Relaxed structures: AuCuSb

One point defect at a time was put into AuCuSb: Au-on-Cu antisite (12-fold site); Sb vacancy (next to 6 Au and 3 Cu); Sb interstitial. The perfect cell has 24 atoms. Its lattice was held, and the atoms relaxed.

A neutral Au-on-Cu antisite (12-fold site) in AuCuSb (Pmm2), 24-atom cell, relaxed in PBEsol:
{"group": "Imm2", "cell": {"a": 8.102, "b": 8.421, "c": 12.882}, "sites": [["Au", "2b", 0, 0.5, 0.2125], ["Au", "4c", 0.2163, 0.5, 0.8895], ["Au", "4c", 0.2287, 0.5, 0.3853], ["Au", "8e", 0.2434, 0.2545, 0.7448], ["Cu", "2a", 0, 0, 0.2686], ["Cu", "2a", 0, 0, 0.7604], ["Cu", "2b", 0, 0.5, 0.7294], ["Cu", "4d", 0, 0.2066, 0.1208], ["Cu", "4d", 0, 0.2412, 0.6128], ["Sb", "4c", 0.2227, 0, 0.5961], ["Sb", "4c", 0.2478, 0.5, 0.5965], ["Sb", "4d", 0, 0.2369, 0.9156], ["Sb", "4d", 0, 0.242, 0.4083]]}

A neutral Sb vacancy (next to 6 Au and 3 Cu) in AuCuSb (Pmm2), 24-atom cell, relaxed in PBEsol:
23
Lattice="0 8.1022 0 -8.421 0 0 4.2105 4.0511 6.4411" pbc="T T T"
Au -4.21 0.293 0.2
Au -4.21 3.758 0.2
Cu -6.466 6.077 0.204
Cu -1.955 6.077 0.204
Sb -4.21 6.077 1.75
Au -6.672 3.534 1.773
Au -1.749 3.534 1.773
Au -6.672 8.62 1.773
Au -1.749 8.62 1.773
Sb 0 6.077 1.976
Sb -4.21 2.026 2.307
Cu -4.21 6.077 4.297
Sb -1.895 3.872 4.489
Sb 1.895 3.872 4.489
Sb -1.895 8.282 4.489
Sb 1.895 8.282 4.489
Cu 0 6.077 4.616
Cu -4.21 10.128 4.868
Cu 0 10.128 5.351
Cu -2.182 6.077 5.983
Cu 2.182 6.077 5.983
Au -4.21 4.249 6.121
Au -4.21 7.904 6.121

A neutral Sb interstitial in AuCuSb (Pmm2), 24-atom cell, relaxed in PBEsol:
25
Lattice="0 8.1022 0 -8.421 0 0 4.2105 4.0511 6.4411" pbc="T T T"
Cu -6.316 2.026 0
Cu -2.105 2.026 0.089
Cu -2.105 6.077 0.518
Au -6.316 4.139 1.554
Au -6.316 8.014 1.554
Sb -4.29 2.026 1.885
Sb 0.079 2.026 1.885
Au -2.105 3.89 1.861
Au -2.105 8.263 1.861
Sb -4.195 6.077 2.061
Sb -0.016 6.077 2.061
Sb 2.105 4.692 4.232
Sb 2.105 7.461 4.232
Cu -3.666 10.128 4.409
Cu -0.545 10.128 4.409
Sb -2.105 4.201 4.529
Sb -2.105 7.952 4.529
Sb 2.105 10.128 4.502
Cu -4.093 6.077 4.818
Cu -0.118 6.077 4.818
Au 0.171 8.28 6.218
Au 4.04 8.28 6.218
Au 0.171 11.975 6.218
Au 4.04 11.975 6.218
Cu -2.105 10.128 6.274
